ZrTi3Cu2Au6 (I4mm)

ZrTi3Cu2Au6 was derived from Zr2PdAu3 (P4mm) by replacing Pd by Cu, then replacing 75% of the Zr by Ti in an ordered pattern.

Method
r2SCAN: meta-GGA DFT (VASP), gave the structure
PBEsol: plane-wave DFT (VASP), relaxed for itself
PET-OMat-S: machine-learned potential, relaxed for itself

Computing times, on virtual CPUs of a shared AMD EPYC server
Method | k-points | One run
r2SCAN (VASP) | 6×6×6 | not given
r2SCAN (GPAW) | 6×6×6 | 29 min on 8 CPUs
PBEsol (VASP) | 6×6×6 | not given
PET-OMat-S | n/a | under 1 s on 1 CPU
PBEsol+DMFT (w2dynamics) | 8×8×8 | not given
One run is the wall time to compute the 12-atom cell from scratch, at fixed geometry with those k-points, plus any analysis of its bands, orbitals and charges, which differs between methods. DMFT's k-points and times are for primitive cells, which can have fewer atoms, and one run covers its bands and all the iterations of its loop.

r2SCAN tends to overstate a metal's moments. The density of states is a broadened average over interpolated bands, and can be 20% or more from the value at the Fermi level itself. The spins were started parallel, and another order may lie lower.

Properties
Property | r2SCAN | PBEsol | PET-OMat-S
Formation energy (eV/atom) | −0.427 | −0.419 | −0.408
Spin moment per atom (μB) | 0.17 | 0.10 | n/a
Volume per atom (Å³) | 16.55 | 16.11 | 16.80
Bulk modulus (GPa) | n/a | n/a | 143
Density of states within 0.4 eV of E_F (states/eV per atom) | 0.46 | 0.65 | n/a

It has no band gap in r2SCAN, and the states at the Fermi level are mainly Ti d. The force field EAM has no result, as it relaxes the crystal to another structure. Dynamical mean-field theory (PBEsol+DMFT in w2dynamics; U = 3.7 eV and J = 0.57 eV on Ti d) describes the paramagnet at 600 K. Such results depend on U and J. The paramagnet is a Fermi liquid. It has a mass enhancement of 1.5 and no large unscreened d moment.

Stability
At 0 K, PET-OMat-S finds no imaginary vibration in a supercell of 48 atoms. Its r2SCAN energy of mixing from Zr2CuAu3 and Ti2CuAu3 in the P4mm structure is +4 meV/atom.

Structure
The crystal is tetragonal (I4mm). Its primitive cell in extended XYZ format, in Å:
12
Lattice="-3.4079 3.4079 0 -3.4079 -3.4079 0 3.4079 0 8.5526" pbc="T T T"
Ti -3.408 0 8.55
Ti 0 0 8.55
Ti -1.704 -1.704 4.196
Zr -1.704 1.704 4.179
Cu 0 0 2.754
Cu -3.408 0 2.754
Au 0 0 5.602
Au -3.408 0 5.602
Au -1.704 -1.704 1.519
Au -1.704 1.704 1.424
Au -1.704 -1.704 7.122
Au -1.704 1.704 7.185